Relaxed structures: CsEuS2

Films of CsEuS2 with (11-20) faces were cut to different thicknesses. Each has the bulk's composition, and bare surfaces. The in-plane lattice was held at the bulk's, and all atoms relaxed.

CsEuS2 (R-3m), spin-polarized, relaxed in PBEsol (VASP):
{"group": "R-3m", "cell": {"a": 4.149, "c": 23.675}, "sites": [["Cs", "3a", 0, 0, 0], ["Eu", "3b", 0, 0, 0.5], ["S", "6c", 0, 0, 0.2281]]}

CsEuS2 (R-3m), spin-polarized, relaxed in r2SCAN (VASP):
{"group": "R-3m", "cell": {"a": 4.233, "c": 23.943}, "sites": [["Cs", "3a", 0, 0, 0], ["Eu", "3b", 0, 0, 0.5], ["S", "6c", 0, 0, 0.2273]]}

The (11-20) surface of CsEuS2 (R-3m), 4.1 Å film, spin-polarized, relaxed in PBEsol (VASP):
8
Lattice="8.2473 -0.0009 0 -2.0869 6.8772 0 0 0 15.0743" pbc="T T F"
Cs -1.043 3.439 6.177
S 1.994 1.531 6.556
S 4.167 5.346 6.556
Eu 4.124 0 7.042
Eu 3.08 3.438 8.032
S 5.21 1.907 8.519
S 0.95 4.969 8.519
Cs 0 0 8.897

The (11-20) surface of CsEuS2 (R-3m), 4.1 Å film, spin-polarized, relaxed in r2SCAN (VASP):
8
Lattice="8.3464 -0.022 0 -2.1295 7.0178 0 0 0 15.0743" pbc="T T F"
Cs -1.065 3.509 6.133
S 2.044 1.51 6.506
S 4.173 5.486 6.506
Eu 4.173 -0.011 7.106
Eu 3.108 3.498 7.968
S 5.238 1.977 8.568
S 0.979 5.019 8.568
Cs 0 0 8.941

The (11-20) surface of CsEuS2 (R-3m), 8.3 Å film, spin-polarized, relaxed in PBEsol (VASP):
16
Lattice="8.2473 -0.0009 0 -2.0869 6.8772 0 0 0 19.223" pbc="T T F"
Cs -1.043 3.439 6.225
S 2.139 1.754 6.497
S 4.022 5.122 6.497
Eu 4.124 0 6.816
Cs 0 0 8.476
Eu 3.08 3.438 8.46
S 5.222 1.631 8.587
S 0.939 5.245 8.587
S 1.982 1.806 10.636
S 4.178 5.07 10.636
Cs -1.043 3.439 10.746
Eu 4.124 0 10.763
Eu 3.08 3.438 12.407
S 5.065 1.683 12.726
S 1.095 5.193 12.726
Cs 0 0 12.998

The (11-20) surface of CsEuS2 (R-3m), 8.3 Å film, spin-polarized, relaxed in r2SCAN (VASP):
16
Lattice="8.3464 -0.022 0 -2.1295 7.0178 0 0 0 19.223" pbc="T T F"
Cs -1.065 3.509 6.147
S 2.202 1.774 6.412
S 4.014 5.222 6.412
Eu 4.173 -0.011 6.806
Cs 0 0 8.436
Eu 3.108 3.498 8.426
S 5.277 1.661 8.584
S 0.94 5.334 8.584
S 2.005 1.825 10.639
S 4.212 5.17 10.639
Eu 4.173 -0.011 10.797
Cs -1.065 3.509 10.787
Eu 3.108 3.498 12.417
S 5.079 1.713 12.811
S 1.138 5.283 12.811
Cs 0 0 13.076
